Relaxed structures: C2BiO3

One point defect at a time was put into C2BiO3: C vacancy; O vacancy (5-fold site); O vacancy (1-fold site). The perfect cell has 36 atoms. Its lattice was held, and the atoms relaxed.

C2BiO3 (C2/m), relaxed in r2SCAN+D3(BJ) (VASP):
{"group": "C2/m", "cell": {"a": 9.71, "b": 7.911, "c": 4.311, "beta": 95.95}, "sites": [["Bi", "4i", 0.1453, 0, 0.2956], ["C", "8j", 0.0568, 0.4072, 0.1266], ["O", "4i", 0.0741, 0, 0.7674], ["O", "8j", 0.1316, 0.3047, 0.2904]]}

A neutral C vacancy in C2BiO3 (C2/m), 36-atom cell, relaxed in r2SCAN+D3(BJ) (VASP) (doubtful: the result may have an error that comes from the set-up or the analysis):
35
Lattice="0 7.9106 0 -5.2968 3.9553 4.2942 9.2681 0 4.2778" pbc="T T T"
C 0.535 4.672 0.547
C 0.479 3.202 0.584
O -0.782 7.752 0.974
O 1.23 5.478 1.212
O 1.086 2.376 1.306
Bi 1.325 7.865 1.273
O -1.589 5.294 3.041
Bi -1.729 7.592 2.994
O 3.305 1.566 3.084
Bi 3.113 3.977 3.059
O 3.159 6.399 3.128
O -1.541 2.408 3.232
O 5.206 4.287 3.245
O 0.376 7.709 3.289
C 3.874 7.181 3.801
C 3.939 8.648 3.782
C -0.783 3.093 3.949
C -0.796 4.573 3.867
C 0.071 5.1 4.737
C 4.961 8.62 4.837
O 0.076 10.547 4.834
C 4.898 7.153 4.856
O 3.626 3.797 5.283
O -1.321 7.784 5.275
Bi 0.669 8.424 5.441
Bi 5.734 3.947 5.549
O 0.833 5.549 5.517
O 5.671 9.414 5.499
O 5.539 6.33 5.563
Bi 2.753 3.95 7.343
O 2.89 9.472 7.329
O 2.806 6.36 7.368
O 4.837 4.036 7.566
C 3.511 8.639 8.039
C 3.468 7.171 8.059

A neutral C vacancy in C2BiO3 (C2/m), 36-atom cell, relaxed in rev-vdW-DF2 (VASP) (doubtful: the result may have an error that comes from the set-up or the analysis):
35
Lattice="0 7.953 0 -5.3454 3.9765 4.3484 9.2989 0 4.265" pbc="T T T"
C 0.532 4.71 0.544
C 0.484 3.236 0.578
O -0.797 7.829 0.99
O 1.232 5.513 1.22
O 1.101 2.415 1.309
Bi 1.329 7.917 1.299
Bi -1.752 7.636 3.017
O 3.289 1.558 3.091
Bi 3.119 3.998 3.06
O -1.627 5.303 3.055
O 3.191 6.434 3.103
O -1.546 2.399 3.229
O 5.239 4.275 3.255
O 0.378 7.709 3.331
C 3.896 7.217 3.797
C 3.941 8.688 3.79
C -0.84 4.582 3.894
C -0.8 3.098 3.959
C 0.012 5.107 4.792
O 0.072 10.605 4.848
C 4.915 7.193 4.863
C 4.962 8.665 4.853
O 3.614 3.845 5.305
O -1.365 7.839 5.314
Bi 0.65 8.46 5.489
O 5.666 9.459 5.534
Bi 5.747 3.964 5.58
O 0.749 5.562 5.603
O 5.566 6.375 5.576
Bi 2.74 3.989 7.378
O 2.796 6.414 7.382
O 2.856 9.527 7.357
O 4.842 4.048 7.615
C 3.455 7.224 8.089
C 3.488 8.697 8.074

A neutral O vacancy (5-fold site) in C2BiO3 (C2/m), 36-atom cell, relaxed in r2SCAN+D3(BJ) (VASP) (doubtful: the result may have an error that comes from the set-up or the analysis):
35
Lattice="0 7.9106 0 -5.2968 3.9553 4.2942 9.2681 0 4.2778" pbc="T T T"
C 0.425 3.218 0.559
C 0.425 4.692 0.559
O -0.969 7.911 0.835
O 1.025 2.41 1.309
O 1.025 5.5 1.309
Bi 1.083 7.911 1.405
Bi 3.196 3.955 3.02
Bi -1.624 7.911 3.022
O 3.271 1.547 3.058
O -1.617 2.42 3.089
O -1.617 5.49 3.089
O 3.271 6.363 3.058
O 5.352 3.955 3.247
C 3.943 7.179 3.742
C 3.943 8.642 3.742
C -0.97 3.224 3.8
C -0.97 4.687 3.8
C 4.949 7.172 4.816
C 4.949 8.649 4.816
C 0.052 3.222 4.856
C 0.052 4.689 4.856
O 3.679 3.955 5.185
O -1.165 7.911 5.261
O 0.74 5.507 5.52
O 5.59 6.352 5.509
O 5.59 9.47 5.509
O 0.74 10.315 5.52
Bi 5.762 3.955 5.621
Bi 0.901 7.911 5.626
Bi 2.691 3.955 7.224
O 2.828 6.388 7.25
O 2.828 9.434 7.25
O 4.79 3.955 7.544
C 3.463 7.18 7.995
C 3.463 8.641 7.995

A neutral O vacancy (5-fold site) in C2BiO3 (C2/m), 36-atom cell, relaxed in rev-vdW-DF2 (VASP) (doubtful: the result may have an error that comes from the set-up or the analysis):
35
Lattice="0 7.953 0 -5.3454 3.9765 4.3484 9.2989 0 4.265" pbc="T T T"
C 0.436 3.237 0.56
C 0.436 4.716 0.56
O -0.98 7.953 0.849
O 1.05 2.431 1.312
O 1.05 5.522 1.312
Bi 1.097 7.953 1.408
Bi 3.19 3.976 3.013
Bi -1.638 7.953 3.039
O 3.254 1.546 3.059
O -1.62 2.439 3.09
O -1.62 5.514 3.09
O 3.254 6.407 3.059
O 5.363 3.976 3.26
C -0.981 3.243 3.82
C -0.981 4.71 3.82
C 3.936 7.219 3.751
C 3.936 8.687 3.751
C 4.947 7.212 4.824
C 4.947 8.693 4.824
C 0.027 3.241 4.895
C 0.027 4.712 4.895
O 3.657 3.976 5.203
O -1.209 7.953 5.302
O 5.596 6.395 5.526
O 5.596 9.511 5.526
Bi 5.762 3.976 5.636
O 0.714 5.527 5.577
O 0.714 10.379 5.577
Bi 0.876 7.953 5.673
Bi 2.671 3.976 7.257
O 2.801 6.43 7.291
O 2.801 9.476 7.291
O 4.789 3.976 7.586
C 3.444 7.22 8.043
C 3.444 8.685 8.043

A neutral O vacancy (1-fold site) in C2BiO3 (C2/m), 36-atom cell, relaxed in r2SCAN+D3(BJ) (VASP):
35
Lattice="0 7.9106 0 -5.2968 3.9553 4.2942 9.2681 0 4.2778" pbc="T T T"
C 0.471 3.26 0.526
C 0.508 4.727 0.506
O -0.805 7.838 0.984
O 1.101 2.445 1.244
O 1.182 5.534 1.192
Bi 1.291 7.957 1.259
O 3.326 1.629 3.007
Bi 3.107 4.06 3.003
Bi -1.721 7.851 3.013
O 3.099 6.465 3.107
O -1.679 10.161 3.063
O -1.381 5.318 3.163
O 5.183 4.391 3.266
O 0.373 8.004 3.265
C 3.93 8.706 3.725
C -0.946 2.957 3.811
C -0.85 4.434 3.835
C 3.833 7.241 3.767
C 4.852 7.203 4.827
C 4.94 8.667 4.79
C 0.172 4.274 4.945
C 0.031 10.71 4.851
O 3.59 3.796 5.261
O -1.306 7.984 5.267
Bi 5.672 4 5.496
O 5.47 6.378 5.548
Bi 0.755 8.486 5.483
O 5.658 9.456 5.453
O 0.834 5.089 5.588
Bi 2.718 4.034 7.313
O 2.76 6.422 7.337
O 2.858 9.527 7.298
O 4.822 4.159 7.544
C 3.443 7.224 8.016
C 3.482 8.693 7.999

A neutral O vacancy (1-fold site) in C2BiO3 (C2/m), 36-atom cell, relaxed in rev-vdW-DF2 (VASP):
35
Lattice="0 7.953 0 -5.3454 3.9765 4.3484 9.2989 0 4.265" pbc="T T T"
C 0.468 3.293 0.526
C 0.504 4.765 0.506
O -0.821 7.893 0.992
O 1.186 5.567 1.202
O 1.102 2.481 1.256
Bi 1.296 8.007 1.277
O 3.314 1.619 3.008
Bi 3.112 4.076 2.997
Bi -1.742 7.884 3.034
O -1.701 2.262 3.075
O 3.116 6.498 3.091
O -1.405 5.331 3.178
O 5.21 4.396 3.273
O 0.373 8.025 3.3
C 3.931 8.743 3.732
C -0.968 2.967 3.835
C 3.847 7.273 3.768
C -0.875 4.447 3.864
C 4.866 7.24 4.835
C 4.941 8.709 4.803
C 0.007 10.762 4.884
C 0.137 4.286 4.99
O 3.576 3.828 5.277
O -1.343 8.025 5.304
Bi 5.68 4.015 5.521
Bi 0.74 8.529 5.53
O 5.656 9.499 5.479
O 5.496 6.421 5.564
O 0.788 5.103 5.658
Bi 2.702 4.073 7.345
O 2.828 9.584 7.326
O 2.742 6.478 7.356
O 4.828 4.187 7.585
C 3.459 8.752 8.036
C 3.424 7.279 8.051
